Relaxed structures: ZnSiS3

Sheets with different numbers of (0001) layers were taken from layered ZnSiS3, stacked as in the bulk. Indices refer to the conventional cell of the ordered crystal (R3m). Each sheet stands free in vacuum, and its atoms and in-plane lattice relaxed.

A sheet of ZnSiS3 (R3m), 1 layer, relaxed in PBE+D3(BJ) (VASP):
5
Lattice="3.4416 0 0 -1.7208 2.9805 0 0 0 18.9569" pbc="T T F"
S 0.688 1.59 6.486
Si 2.409 0.596 7.737
S -1.032 2.583 9.043
Zn -1.032 2.583 11.466
S 0.688 1.59 12.477

A sheet of ZnSiS3 (R3m), 2 layers, relaxed in PBE+D3(BJ) (VASP):
10
Lattice="3.443 0 0 -1.7215 2.9817 0 0 0 27.8764" pbc="T T F"
S 0.689 1.59 6.484
Si 2.41 0.596 7.734
S -1.033 2.584 9.04
Zn -1.033 2.584 11.453
S 0.689 1.59 12.449
S -1.033 2.584 15.422
Si 0.689 1.59 16.66
S 2.41 0.596 17.976
Zn 2.41 0.596 20.39
S -1.033 2.584 21.405

A sheet of ZnSiS3 (R3m), 3 layers, relaxed in PBE+D3(BJ) (VASP):
15
Lattice="3.4433 0 0 -1.7217 2.982 0 0 0 36.7958" pbc="T T F"
S 0.689 1.59 6.478
Si 2.41 0.596 7.728
S -1.033 2.584 9.034
Zn -1.033 2.584 11.447
S 0.689 1.59 12.442
S -1.033 2.584 15.416
Si 0.689 1.59 16.653
S 2.41 0.596 17.968
Zn 2.41 0.596 20.372
S -1.033 2.584 21.374
S 2.41 0.596 24.352
Si -1.033 2.584 25.59
S 0.689 1.59 26.906
Zn 0.689 1.59 29.321
S 2.41 0.596 30.335
